Relaxed structures: TiTaRuCo

In TiTaRuCo, every Co atom was replaced by Al or Cu. Each began in the structure of TiTaRuCo, and the atoms and the lattice relaxed within its symmetry.

TiTaRuAl (P4mm), relaxed in PBE (VASP):
{"group": "P4mm", "cell": {"a": 2.969, "c": 7.317}, "sites": [["Al", "1b", 0.5, 0.5, 0.2454], ["Ru", "1b", 0.5, 0.5, 0.7637], ["Ta", "1a", 0, 0, 0.5168], ["Ti", "1a", 0, 0, 0.9741]]}

TiTaRuCu (P4mm), relaxed in PBE (VASP):
{"group": "P4mm", "cell": {"a": 3.075, "c": 6.37}, "sites": [["Cu", "1b", 0.5, 0.5, 0.2328], ["Ru", "1b", 0.5, 0.5, 0.7633], ["Ta", "1a", 0, 0, 0.5014], ["Ti", "1a", 0, 0, 0.0024]]}

TiTaRuAl (P4mm), held on the lattice of TiTaRuCo, relaxed in PBE (VASP):
{"group": "P4mm", "cell": {"a": 3.079, "c": 6.186}, "sites": [["Al", "1b", 0.5, 0.5, 0.2371], ["Ru", "1b", 0.5, 0.5, 0.775], ["Ta", "1a", 0, 0, 0.5013], ["Ti", "1a", 0, 0, 0.9865]]}
